Relaxed structures: Ta2O5

The amount of W in Ta2O5 was varied, by putting it in place of one Ta atom in cells of 28 and 14 atoms. In each cell the atoms and the lattice relaxed.

W substituting for Ta in Ta2O5 (Pbam), 12.5% W, relaxed in r2SCAN (VASP):
28
Lattice="-5.6313 -0.0125 -3.5725 5.6313 0.0125 -3.5725 -0.0257 -12.0035 0" pbc="T T T"
Ta -0.915 -10.316 -5.359
O 0.553 -9.231 -5.359
O -2.271 -8.795 -5.359
Ta 1.896 -7.693 -5.359
O 2.799 -5.986 -5.359
Ta -1.936 -4.344 -5.359
O 2.228 -3.198 -5.359
O -0.534 -2.776 -5.359
W 0.877 -1.699 -5.359
O -0.005 -0.039 -5.359
O -1.544 -10.658 -3.571
O 4.087 -10.646 -3.574
O -4.368 -7.37 -3.573
O 1.263 -7.357 -3.572
O -1.278 -4.606 -3.571
O 4.353 -4.594 -3.574
O 1.493 -1.393 -3.613
O -4.138 -1.406 -3.532
O 0.03 -11.981 -1.786
Ta -0.911 -10.31 -1.786
O 0.542 -9.206 -1.786
O -2.276 -8.79 -1.786
Ta 1.891 -7.707 -1.786
O 2.788 -5.989 -1.786
Ta -1.945 -4.308 -1.786
O 2.282 -3.181 -1.786
O -0.577 -2.758 -1.786
Ta 0.89 -1.698 -1.786

W substituting for Ta in Ta2O5 (Pbam), 12.5% W, relaxed in PBEsol (VASP):
28
Lattice="-5.6889 -0.0144 -3.5769 5.6889 0.0144 -3.5769 -0.03 -11.9373 0" pbc="T T T"
Ta -0.919 -10.249 -5.365
O 0.545 -9.154 -5.365
O -2.307 -8.771 -5.365
Ta 1.92 -7.657 -5.365
O 2.826 -5.951 -5.365
Ta -1.967 -4.313 -5.365
O 2.259 -3.153 -5.365
O -0.529 -2.786 -5.365
W 0.876 -1.698 -5.365
O -0.003 -0.042 -5.365
O -1.532 -10.599 -3.576
O 4.156 -10.584 -3.578
O -4.388 -7.331 -3.578
O 1.301 -7.316 -3.576
O -1.318 -4.577 -3.576
O 4.371 -4.562 -3.578
O 1.478 -1.392 -3.617
O -4.211 -1.406 -3.537
O 0.023 -11.918 -1.788
Ta -0.915 -10.245 -1.788
O 0.534 -9.13 -1.788
O -2.315 -8.77 -1.788
Ta 1.916 -7.67 -1.788
O 2.812 -5.953 -1.788
Ta -1.975 -4.277 -1.788
O 2.317 -3.136 -1.788
O -0.573 -2.771 -1.788
Ta 0.888 -1.697 -1.788

W substituting for Ta in Ta2O5 (Pbam), 25% W, relaxed in r2SCAN (VASP):
14
Lattice="0 0 3.5675 5.6384 0.0118 0 0.0243 11.9841 0" pbc="T T T"
O 4.091 1.346 0
O 1.284 4.644 0
O 4.404 7.423 0
O 1.489 10.598 0
Ta 4.745 1.675 1.784
O 0.56 2.777 1.784
O 3.373 3.217 1.784
Ta 1.905 4.278 1.784
O 2.805 6.012 1.784
Ta 3.718 7.656 1.784
O 2.329 8.83 1.784
O 5.155 9.238 1.784
W 0.925 10.284 1.784
O 0.049 11.98 1.784

W substituting for Ta in Ta2O5 (Pbam), 25% W, relaxed in PBEsol (VASP):
14
Lattice="0 0 3.5779 5.7025 0.0145 0 0.0304 11.9131 0" pbc="T T T"
O 4.185 1.344 0
O 1.343 4.615 0
O 4.421 7.405 0
O 1.466 10.515 0
Ta 4.817 1.679 1.789
O 0.564 2.789 1.789
O 3.405 3.166 1.789
Ta 1.945 4.245 1.789
O 2.847 5.977 1.789
Ta 3.748 7.627 1.789
O 2.353 8.802 1.789
O 5.216 9.163 1.789
W 0.922 10.211 1.789
O 0.061 11.904 1.789
